Relaxed structures: TaNbS4

The amount of As in TaNbS4 was varied, by putting it in place of one S atom (next to 3 Ta) in cells of 36 and 12 atoms. In each cell the atoms and the lattice relaxed.

As substituting for S (next to 3 Ta) in TaNbS4 (P63/mmc), 4.17% As, relaxed in PBE+D3(BJ) (GPAW):
{"group": "P31m", "cell": {"a": 5.741, "c": 22.827}, "sites": [["As", "1a", 0, 0, 0.8268], ["Nb", "3c", 0, 0.6608, 0.9976], ["Nb", "3c", 0, 0.6658, 0.5008], ["S", "1a", 0, 0, 0.0646], ["S", "1a", 0, 0, 0.4329], ["S", "1a", 0, 0, 0.6854], ["S", "2b", "1/3", "2/3", 0.0664], ["S", "2b", "1/3", "2/3", 0.4327], ["S", "2b", "1/3", "2/3", 0.6821], ["S", "2b", "1/3", "2/3", 0.8198], ["S", "3c", 0, 0.3253, 0.9294], ["S", "3c", 0, 0.3324, 0.5688], ["S", "3c", 0, 0.3333, 0.181], ["S", "3c", 0, 0.3333, 0.3177], ["Ta", "3c", 0, 0.6605, 0.7516], ["Ta", "3c", 0, 0.6666, 0.2493]]}

As substituting for S (next to 3 Ta) in TaNbS4 (P63/mmc), 12.5% As, relaxed in PBE+D3(BJ) (GPAW):
12
Lattice="3.3007 0 0 -1.6503 2.8585 0 0 0 23.5107" pbc="T T T"
Nb 0.948 2.467 0.081
S -0.702 1.514 1.641
S 0.948 0.561 4.271
Ta 0.948 2.467 5.833
S 0.948 0.561 7.402
S 0.948 2.467 10.22
Nb 0.948 0.561 11.78
S -0.702 1.514 13.341
S 0.948 2.467 15.98
Ta 0.948 0.561 17.503
As -0.702 1.514 19.383
S 0.948 0.561 22.024
